Relaxed structures: CoCr2O4

In CoCr2O4, every Cr atom was replaced by Al, Ti or Fe. Each began in the structure of CoCr2O4, and the atoms and the lattice relaxed within its symmetry.

CoFe2O4 (Fd-3m), spin-polarized, relaxed in r2SCAN (VASP):
{"group": "Fd-3m", "origin": 2, "cell": {"a": 8.374}, "sites": [["Co", "8a", 0.125, 0.125, 0.125], ["Fe", "16d", 0, 0, 0.5], ["O", "32e", 0.0079, 0.0079, 0.7421]]}

CoFe2O4 (Fd-3m), spin-polarized, relaxed in PBEsol (VASP) (doubtful):
{"group": "Fd-3m", "origin": 2, "cell": {"a": 8.146}, "sites": [["Co", "8a", 0.125, 0.125, 0.125], ["Fe", "16d", 0, 0, 0.5], ["O", "32e", 0.0056, 0.0056, 0.7444]]}

CoTi2O4 (Fd-3m), held on the lattice of CoCr2O4, spin-polarized, relaxed in r2SCAN (VASP):
{"group": "Fd-3m", "origin": 2, "cell": {"a": 8.324}, "sites": [["Co", "8a", 0.125, 0.125, 0.125], ["O", "32e", 0.0079, 0.0079, 0.7421], ["Ti", "16d", 0, 0, 0.5]]}

CoTi2O4 (Fd-3m), held on the lattice of CoCr2O4, spin-polarized, relaxed in PBEsol (VASP) (doubtful):
{"group": "Fd-3m", "origin": 2, "cell": {"a": 8.235}, "sites": [["Co", "8a", 0.125, 0.125, 0.125], ["O", "32e", 0.0077, 0.0077, 0.7423], ["Ti", "16d", 0, 0, 0.5]]}
